Relaxed structures: NiSi

Biaxial strain was applied to NiSi in the (001) plane. Positive strain is tensile. The atoms and the rest of the lattice relaxed, so that the only stress is the imposed one.

NiSi (Pnma), -2.4% biaxial strain in the (001) plane, relaxed in PBEsol (VASP):
{"group": "Pnma", "cell": {"a": 4.996, "b": 3.27, "c": 5.662}, "sites": [["Ni", "4c", 0.009, 0.25, 0.8112], ["Si", "4c", 0.1793, 0.25, 0.4186]]}
